Trigonal AuVC2O6 from first principles

This crystal was modelled from AuFeC2O6 (R-3; itself made from MnCO3 by substitution) by replacing Fe by V.

How was it computed?
The geometry is from LDA (VASP, 520 eV cutoff) under symmetry constraints. Values from the machine-learned potential MACE-MPA-0 follow a separate relaxation.

Computing times, on virtual CPUs of a shared server
Method | k-points | One run
LDA (VASP) | 8×8×8 | 1.8 min on 8 CPUs
MACE-MPA-0 | n/a | 1 s on 1 CPU
One run is the wall time to compute the 10-atom cell from scratch, at fixed geometry with those k-points, plus any analysis of its bands, orbitals and charges, which differs between methods.

A machine-learned potential finds that this structure, once disturbed, distorts and gains at least 46 meV per atom. The density of states is a broadened average over interpolated bands, and can be 20% or more from the value at the Fermi level itself. LDA often misses the gap of magnetic compounds like this one. The formation energy's elemental references include diamond-cubic C. The spins were started parallel, and another order may lie lower.

Where are the atoms?
The crystal is trigonal (R-3). Its primitive cell in extended XYZ format, in Å:
10
Lattice="2.3886 1.3791 5.1714 -2.3886 1.3791 5.1714 0 -2.7581 5.1714" pbc="T T T"
C 0 0 3.674
C 0 0 11.84
O -1.115 1.197 8.859
O -0.479 -1.564 8.859
O 1.594 0.367 8.859
O 1.115 -1.197 6.655
O 0.479 1.564 6.655
O -1.594 -0.367 6.655
V 0 0 7.757
Au 0 0 0

What does the calculation predict?
Property | LDA | MACE-MPA-0
Formation energy (eV/atom) | −1.464 | n/a
Spin moment per atom (μB) | 0.20 | n/a
Volume per atom (Å³) | 10.22 | 11.74
Density of states at E_F (states/eV per atom) | 0.52 | n/a

It has no band gap in LDA, and the states at the Fermi level are mainly V d.

What is known of its stability?
At 0 K, MACE-MPA-0 finds it unstable against strain.